Relaxed structures: TaNbO5

In TaNbO5, a fraction x of the Ta atoms was replaced by V. Every composition used one cell of 14 atoms with 2 of these sites, and the atoms and the lattice relaxed.

VNbO5 (C2/m), unstable to distortion according to a learned potential, relaxed in PBEsol (VASP):
{"group": "C2/m", "cell": {"a": 7.487, "b": 7.319, "c": 6.871, "beta": 107.3}, "sites": [["Nb", "4i", 0.1921, 0.5, 0.1821], ["O", "4i", 0.0532, 0, 0.7723], ["O", "4i", 0.1071, 0.5, 0.8853], ["O", "4i", 0.1947, 0.5, 0.4867], ["O", "8j", 0.1822, 0.2353, 0.2001], ["V", "4i", 0.2026, 0, 0.2639]]}
